Orthorhombic KNaPdS2 from first principles

The starting structure is a calculated one, made by putting other elements into a structure from the Materials Project or the Crystallography Open Database and relaxing it with the learned potential PET-OMat.

r2SCAN: meta-GGA DFT (our DFT code), gave the structure
HSE06: hybrid DFT (our DFT code), at the r2SCAN geometry
PBEsol: plane-wave DFT (our DFT code), relaxed for itself
PET-OMAD-S: machine-learned potential, relaxed for itself

Computing times, on virtual CPUs of a shared Intel Xeon server
Method | k-points | One run
r2SCAN (our DFT code) | 9×9×3 | 4.6 min on 2 CPUs
r2SCAN (VASP) | 9×9×3 | not given
PBEsol (our DFT code) | 9×9×3 | 4.1 min on 1 CPU
r2SCAN (our DFT code, second run) | 9×9×3 | 5.1 min on 1 CPU
HSE06 (our DFT code) | 9×9×3 | 2.7 min on 8 CPUs
HISS (our DFT code) | 9×9×3 | 3.3 min on 8 CPUs
PET-OMAD-S | n/a | under 1 s on 1 CPU
PBEsol+DMFT (w2dynamics) | 10×10×4 | not given
One run is the wall time to compute the 10-atom cell from scratch, at fixed geometry with those k-points, plus any analysis of its bands, orbitals and charges, which differs between methods. DMFT's k-points and times are for primitive cells, which can have fewer atoms, and one run covers its bands and all the iterations of its loop.

The formation energy's elemental references include the S8 molecule.

Property | r2SCAN | HSE06 | PBEsol | PET-OMAD-S
Band gap (eV) | 1.35 | 2.25 | 1.10 | n/a
Formation energy (eV/atom) | −1.044 | n/a | −0.905 | −0.896
Volume per atom (Å³) | 22.33 | n/a | 21.89 | 21.94
Bulk modulus (GPa) | n/a | n/a | n/a | 37
Harmonic-mean electron mass (m_e) | 0.766 | 0.705 | 0.700 | n/a

In r2SCAN the gap is indirect; the valence edge is mainly S p and Pd d; the conduction edge is mainly S p and Pd d. Dynamical mean-field theory (PBEsol+DMFT in w2dynamics; U = 5.1 eV and J = 0.7 eV on Pd d; a static U of 3 eV on S p) describes the paramagnet at 600 K. Such results depend on U and J, and a gap is typically 0.6 eV off. The paramagnet is an insulator, whose states are 38% Pd d just below the gap and 33% just above. It has a gap of about 1.6 eV and no large unscreened d moment.

At 0 K, PET-OMAD-S finds no imaginary vibration in a supercell of 40 atoms.

data_KNaPdS2
_symmetry_space_group_name_H-M 'Cmc21'
_symmetry_Int_Tables_number 36
_cell_length_a 3.61
_cell_length_b 11.092
_cell_length_c 11.154
_cell_angle_alpha 90
_cell_angle_beta 90
_cell_angle_gamma 90
loop_
_atom_site_label
_atom_site_fract_x
_atom_site_fract_y
_atom_site_fract_z
Na1 0 0.5698 0.2918
S1 0 0.2769 0.2741
S2 0 0.4522 0.0584
K1 0 0.1715 0
Pd1 0 0.1343 0.6665